Relaxed structures: Na3Fe3NiO8

In Na3Fe3NiO8, every Ni atom was replaced by Pd or Pt. Each began in the structure of Na3Fe3NiO8, and the atoms and the lattice relaxed within its symmetry.

Na3Fe3PdO8 (R-3m), spin-polarized, not the ground state, relaxed in PBE (SIESTA) (doubtful: the cells may be in different spin or electronic states, so their differences needn't come from the stated change):
{"group": "R-3m", "cell": {"a": 6.108, "c": 16.437}, "sites": [["Fe", "9e", 0, 0.5, 0], ["Na", "9d", 0, 0.5, 0.5], ["O", "6c", 0, 0, 0.2662], ["O", "18h", 0.0051, 0.5026, 0.7321], ["Pd", "3a", 0, 0, 0]]}

Na3Fe3PtO8 (R-3m), spin-polarized, not the ground state, relaxed in PBE (SIESTA) (doubtful: the cells may be in different spin or electronic states, so their differences needn't come from the stated change):
{"group": "R-3m", "cell": {"a": 6.121, "c": 16.431}, "sites": [["Fe", "9e", 0, 0.5, 0], ["Na", "9d", 0, 0.5, 0.5], ["O", "6c", 0, 0, 0.2663], ["O", "18h", 0.0043, 0.5022, 0.7323], ["Pt", "3a", 0, 0, 0]]}

Na3Fe3PtO8 (R-3m), held on the lattice of Na3Fe3NiO8, spin-polarized, relaxed in PBEsol (VASP):
{"group": "R-3m", "cell": {"a": 5.695, "c": 15.914}, "sites": [["Fe", "9e", 0, 0.5, 0], ["Na", "9d", 0, 0.5, 0.5], ["O", "6c", 0, 0, 0.2687], ["O", "18h", 0.0137, 0.5068, 0.268], ["Pt", "3a", 0, 0, 0]]}

Na3Fe3PtO8 (R-3m), held on the lattice of Na3Fe3NiO8, spin-polarized, relaxed in PBE (SIESTA) (doubtful):
{"group": "R-3m", "cell": {"a": 5.777, "c": 16.105}, "sites": [["Fe", "9e", 0, 0.5, 0], ["Na", "9d", 0, 0.5, 0.5], ["O", "6c", 0, 0, 0.2643], ["O", "18h", 0.0002, 0.5001, 0.262], ["Pt", "3a", 0, 0, 0]]}
